Computed properties of In3Al2BP6 (Cm)

This crystal was derived from In3Al2BN6 (Cm; itself made from AlN by substitution) by replacing N by P.

How was it computed?
We optimised the atoms and lattice with plane-wave PBE in VASP, keeping the symmetry. We then ran the hybrid HSE06@PBE (GPAW) on the result. For comparison we relaxed it with the machine-learned potential SevenNet-0.

Computing times, on virtual CPUs of a shared server
Method | k-points | One run
PBE (VASP) | 7×4×7 | not given
rSCAN (VASP) | 7×4×7 | not given
HSE06@PBE (GPAW) | 4×3×4 | 21 min on 8 CPUs
SevenNet-0 | n/a | under 1 s on 1 CPU
One run is the wall time to compute the 12-atom cell from scratch, at fixed geometry with those k-points, plus any analysis of its bands, orbitals and charges, which differs between methods.

The formation energy's elemental references include orthorhombic P. In PBE, the conduction edge lies off the points of symmetry and was only roughly located, which at times puts the electron mass 10% or more off.

Where are the atoms?
data_In3Al2BP6
_symmetry_space_group_name_H-M 'Cm'
_symmetry_Int_Tables_number 8
_cell_length_a 20.679
_cell_length_b 3.906
_cell_length_c 6.441
_cell_angle_alpha 90
_cell_angle_beta 90.11
_cell_angle_gamma 90
loop_
_atom_site_label
_atom_site_fract_x
_atom_site_fract_y
_atom_site_fract_z
B1 0.1151 0 0.9996
P1 0.8785 0 0.1016
P2 0.4555 0 0.6061
P3 0.2071 0 0.0955
P4 0.7771 0 0.629
P5 0.5737 0 0.1222
P6 0.1056 0 0.6824
Al1 0.7675 0 0.9906
Al2 0.5638 0 0.5098
In1 0.8902 0 0.4896
In2 0.4516 0 0.0002
In3 0.2142 0 0.4934

What does the calculation predict?
Property | Method and value
Band gap (eV) | PBE gives 0.56, HSE06@PBE gives 1.27
Formation energy (eV/atom) | PBE gives −0.216, SevenNet-0 gives −0.226
Volume per atom (Å³) | PBE gives 21.67, SevenNet-0 gives 21.49
Bulk modulus (GPa) | SevenNet-0 gives 73
Harmonic-mean electron mass (m_e) | PBE gives 0.431
Harmonic-mean hole mass (m_e) | PBE gives 0.29

In PBE the gap is indirect; the valence edge is mainly P p.

What is known of its stability?
At 0 K, SevenNet-0 finds no imaginary vibration in a supercell of 48 atoms.